Orthorhombic NiFe2C2 from first principles

The starting structure is that of Cr2IrB2 (Pnnm), with Cr replaced by Fe, B replaced by C, and Ir replaced by Ni.

VASP relaxed the atoms and the lattice in PBE, with PBE PAW potentials (C, Fe_pv, Ni_pv), a 520 eV cutoff, Gaussian smearing of 0.1 eV and 3×3×10 k-points along the computed cell's own vectors. The spins are collinear and spin–orbit coupling is left out, so no moment has an orbital part. An atom's moment is the part within a sphere round it, so the atoms' moments needn't add up to the cell's. In a test, such moments on V to Ni lay typically 0.2 to 0.4 μB from measured ordered moments. In a test, a search of spin orders like the one below ended with antiparallel spins for three in four known antiferromagnets, and with parallel ones for seven in eight ferromagnets.

Computing times, on virtual CPUs of a shared server
Method | k-points | Work | Runs | Total CPU time
PBE (VASP) | 3×3×10 | 1 cell of 20 atoms, relaxed | 10 | 3.2 h
A total includes any relaxation, mostly from another method's geometry, and further runs for band edges, spin states, other properties or references, whose cells and meshes can differ.

The atoms moved far, or the cell changed much in shape, as it relaxed. So its bonds may not be those of the starting structure. The PBE formation energy is against the pure elements, each relaxed by the same method, and has no fitted corrections. In a test on known compounds, such values lay typically 0.05 eV per atom from measured enthalpies, and over 0.18 in one case of ten.

Property | Method and value
Net spin moment of the 20-atom cell | PBE gives 12.80 μB
Formation energy | PBE gives 0.347 eV/atom
Volume | PBE gives 8.80 Å³ per atom

In PBE the state given has parallel spins, and no gap or one of under 0.1 eV. Its spins started with sizes of 3 μB on Fe and 1.5 μB on Ni. The crystal was first relaxed from a start with parallel spins, and two other patterns of signs were then tried at that geometry. The first state is the one given. The nearest other had antiparallel spins that cancel, and lay 34 meV per atom of Fe above it. An order that wasn't tried may lie lower. The relaxation kept the symmetry of the atoms and their starting spins. Any distortions of under 0.02 Å were then averaged out.

As the formation energy is positive, the crystal is unstable against its elements in this method.

The crystal is orthorhombic (Pnnm). Its 20-atom cell in extended XYZ format, in Å:
20
Lattice="8.161 0 0 0 8.0411 0 0 0 2.6822" pbc="T T T"
C 1.348 3.403 1.341
C 6.813 4.638 1.341
C 2.732 7.423 0
C 5.429 0.618 0
C 0.235 2.486 1.341
C 7.926 5.555 1.341
C 3.846 6.506 0
C 4.315 1.535 0
Fe 6.798 1.035 1.341
Fe 1.363 7.007 1.341
Fe 5.444 5.055 0
Fe 2.717 2.986 0
Fe 5.141 7.19 1.341
Fe 3.02 0.851 1.341
Fe 7.1 3.169 0
Fe 1.061 4.872 0
Ni 4.859 2.889 1.341
Ni 3.302 5.153 1.341
Ni 7.383 6.909 0
Ni 0.778 1.132 0

Spin moments in μB, in the same order of atoms:
PBE: −0.08 −0.08 −0.08 −0.08 −0.04 −0.04 −0.04 −0.04 1.92 1.92 1.92 1.92 1.21 1.21 1.21 1.21 0.28 0.28 0.28 0.28